Ru2IrNi2Al5 (P4mm)

The starting structure is that of NiAl (Pm-3m), with 2/5 of the Ni replaced by Ru and 1/5 of the Ni replaced by Ir in one ordered arrangement.

Method
We optimised the atoms and lattice with plane-wave PBEsol in VASP, keeping the symmetry. For comparison we relaxed it with the machine-learned potential MACE-MPA-0.

Computing times, on virtual CPUs of a shared server
Method | k-points | One run
PBEsol (VASP) | 10×10×2 | 3 min on 1 CPU
MACE-MPA-0 | n/a | under 1 s on 1 CPU
One run is the wall time to compute the 10-atom cell from scratch, at fixed geometry with those k-points, plus any analysis of its bands, orbitals and charges, which differs between methods.

The density of states is a broadened average over interpolated bands, and can be 20% or more from the value at the Fermi level itself. The properties listed below are for a state with no moment on Ni. The k-mesh alone can make changes of about 3% in the density of states, so its trend here is hardly resolved.

Structure
The crystal is tetragonal (P4mm). Its primitive cell in fractional coordinates:
a, b, c = 2.968, 2.968, 14.385 Å; α, β, γ = 90°, 90°, 90°
Al 0.5 0.5 0.0958
Al 0.5 0.5 0.2991
Al 0.5 0.5 0.5105
Al 0.5 0.5 0.7007
Al 0.5 0.5 0.8939
Ni 0 0 0.6073
Ni 0 0 0.7923
Ru 0 0 0.9909
Ru 0 0 0.1998
Ir 0 0 0.4097

Properties
Formation energy (eV/atom): PBEsol gives −0.730, MACE-MPA-0 gives −0.736
Volume per atom (Å³): PBEsol gives 12.67, MACE-MPA-0 gives 13.01
Bulk modulus (GPa): MACE-MPA-0 gives 194
Density of states at E_F (states/eV per atom): PBEsol gives 0.45

It has no band gap in PBEsol, and the states at the Fermi level are mainly Ru d and Ni d.

Stability
At 0 K, MACE-MPA-0 finds no imaginary vibration in a supercell of 40 atoms.